Computed properties of TaMo2S2Se4 (P3m1)

The starting structure is a calculated one from the Alexandria database (agm004562582).

Method
Structure relaxed by r2SCAN+D3(BJ) in the program VASP. Also run on that structure: the hybrid HSE06+D3(BJ) (VASP).

Computing times, on virtual CPUs of a shared Intel Xeon server
Method | k-points | One run
r2SCAN+D3(BJ) (VASP) | 11×11×2 | not given
r2SCAN+D3(BJ) (GPAW) | 11×11×2 | 4 min on 4 CPUs
r2SCAN-L (VASP) | 11×11×2 | not given
r2SCAN+rVV10 (VASP) | 11×11×2 | not given
HSE06+D3(BJ) (VASP) | 10×10×2 | not given
One run is the wall time to compute the 9-atom cell from scratch, at fixed geometry with those k-points, plus any analysis of its bands, orbitals and charges, which differs between methods. HSE06+D3(BJ) (VASP) takes its exact exchange from every second k-point along each axis.

A machine-learned potential finds that this structure, once disturbed, distorts and gains at least 13 meV per atom. The formation energy's elemental references include the S8 molecule. HSE06+D3(BJ) tends to make a metal's bands too wide and its moments too large, so a GGA is often nearer to measurement. The density of states is a broadened average over interpolated bands, and can be 20% or more from the value at the Fermi level itself.

Structure
The crystal is trigonal (P3m1). Its primitive cell in JSON:
{"lattice_angstrom": [[3.3101, 0.0, 0.0], [-1.655, 2.8666, 0.0], [0.0, 0.0, 19.5661]], "species": ["S", "S", "Se", "Se", "Se", "Se", "Mo", "Mo", "Ta"], "fractional": [[0.3333, 0.6667, 0.0789], [0.3333, 0.6667, 0.92], [0.0, 0.0, 0.5927], [0.0, 0.0, 0.7617], [0.3333, 0.6667, 0.2629], [0.3333, 0.6667, 0.4319], [0.0, 0.0, 0.3475], [0.3333, 0.6667, 0.6771], [0.0, 0.0, 0.9995]]}

Properties
Property | r2SCAN+D3(BJ) | HSE06+D3(BJ)
Formation energy (eV/atom) | −0.915 | n/a
Volume per atom (Å³) | 20.63 | n/a
Density of states at E_F (states/eV per atom) | 0.29 | 0.21

It has no band gap in r2SCAN+D3(BJ). It has none in HSE06+D3(BJ) either.